Monoclinic Li3AsSSe3 from first principles

This crystal was modelled from Cu3AsSSe3 (Cm) by replacing Cu by Li.

We optimised the atoms and lattice with plane-wave PBEsol in VASP, keeping the symmetry. We then ran the hybrid HSE06 (VASP) on the result. For comparison we relaxed it with the machine-learned potential PET-OMat-S.

Computing times, on virtual CPUs of a shared Intel Xeon server
Method | k-points | One run
PBEsol (VASP) | 8×8×7 | not given
r2SCAN (GPAW) | 8×8×7 | 4 min on 4 CPUs
HSE06 (VASP) | 4×4×4 | not given
PET-OMat-S | n/a | under 1 s on 1 CPU
One run is the wall time to compute the 8-atom cell from scratch, at fixed geometry with those k-points, plus any analysis of its bands, orbitals and charges, which differs between methods.

The formation energy's elemental references include the S8 molecule.

The crystal is monoclinic (Cm). Its primitive cell in JSON:
{"lattice_angstrom": [[4.154, -4.1721, 0.0187], [4.154, 4.1721, 0.0187], [-4.1032, 0.0, 5.1611]], "species": ["S", "Li", "Li", "Li", "As", "Se", "Se", "Se"], "fractional": [[0.6284, 0.6284, 0.7746], [0.0064, 0.0064, 0.9924], [0.7493, 0.2803, 0.5236], [0.2803, 0.7493, 0.5236], [0.5236, 0.5236, 0.0087], [0.1634, 0.1634, 0.7305], [0.8684, 0.4072, 0.2655], [0.4072, 0.8684, 0.2655]]}

Property | Method and value
Band gap (eV) | PBEsol gives 1.43, HSE06 gives 2.48
Formation energy (eV/atom) | PBEsol gives −0.716, PET-OMat-S gives −0.745
Volume per atom (Å³) | PBEsol gives 22.44, PET-OMat-S gives 23.49
Bulk modulus (GPa) | PET-OMat-S gives 26
Harmonic-mean electron mass (m_e) | PBEsol gives 0.890

In PBEsol the gap is indirect; the valence edge is mainly Se p; the conduction edge is mainly Se p and As s.

At 0 K, PET-OMat-S finds it unstable, with imaginary vibration in a supercell of 64 atoms (down to 26i cm⁻¹).